Relaxed structures: Co2NiSi6

One point defect at a time was put into Co2NiSi6: Ni vacancy; Co-on-Ni antisite; H interstitial. The perfect cell has 36 atoms. Its lattice was held, and the atoms relaxed.

A neutral Ni vacancy in Co2NiSi6 (P-3m1), 36-atom cell, relaxed in PBE (VASP):
{"group": "P-3m1", "cell": {"a": 7.583, "c": 9.35}, "sites": [["Co", "2d", "1/3", "2/3", 0.338], ["Co", "6i", 0.1649, 0.3298, 0.6722], ["Ni", "3e", 0, 0.5, 0], ["Si", "2c", 0, 0, 0.2538], ["Si", "2d", "1/3", "2/3", 0.0899], ["Si", "2d", "1/3", "2/3", 0.5864], ["Si", "6i", 0.001, 0.5005, 0.2548], ["Si", "6i", 0.1602, 0.3205, 0.9184], ["Si", "6i", 0.1667, 0.3333, 0.4212]]}

A neutral Co-on-Ni antisite in Co2NiSi6 (P-3m1), 36-atom cell, relaxed in PBE (VASP):
{"group": "P-3m1", "cell": {"a": 7.583, "c": 9.35}, "sites": [["Co", "1a", 0, 0, 0], ["Co", "2d", "1/3", "2/3", 0.3315], ["Co", "6i", 0.167, 0.3339, 0.6672], ["Ni", "3e", 0, 0.5, 0], ["Si", "2c", 0, 0, 0.2513], ["Si", "2d", "1/3", "2/3", 0.0864], ["Si", "2d", "1/3", "2/3", 0.5803], ["Si", "6i", 0.0005, 0.5003, 0.7463], ["Si", "6i", 0.1647, 0.3295, 0.9131], ["Si", "6i", 0.1665, 0.333, 0.4184]]}

A neutral H interstitial in Co2NiSi6 (P-3m1), 36-atom cell, relaxed in PBE (VASP):
37
Lattice="7.5826 0 0 -3.7913 6.5667 0 0 0 9.3501" pbc="T T T"
Ni 0.036 6.546 0.033
Ni -1.887 3.278 0.051
Ni 1.918 3.28 0.053
Ni -3.777 6.548 0.053
Si 1.946 1.065 0.772
Si 5.692 1.09 0.872
Si 0.006 4.375 0.872
Si 3.807 4.368 0.872
H 0.731 1.767 2.233
Si 3.736 0.032 2.423
Si 5.667 3.295 2.435
Si 1.897 3.396 2.431
Si 3.694 6.509 2.431
Co 1.773 1.165 3.083
Co 5.633 1.104 3.167
Co -0.035 4.42 3.167
Co 3.786 4.381 3.176
Si -0.1 2.247 4.036
Si 3.739 2.197 3.955
Si -1.928 5.514 3.955
Si 1.868 5.488 3.986
Si 1.852 1.12 5.467
Si 5.653 1.104 5.499
Si -0.025 4.403 5.499
Si 3.771 4.389 5.49
Co -0.031 2.207 6.32
Co 3.753 2.196 6.277
Co -1.921 5.502 6.277
Co 1.878 5.482 6.289
Si 3.774 0.01 7.01
Si 7.559 0.013 7.02
Si 1.873 3.298 7.02
Si 5.654 3.302 7.009
Si 0.005 2.186 8.594
Si 3.804 2.186 8.562
Si -1.887 5.463 8.562
Si 1.91 5.464 8.569
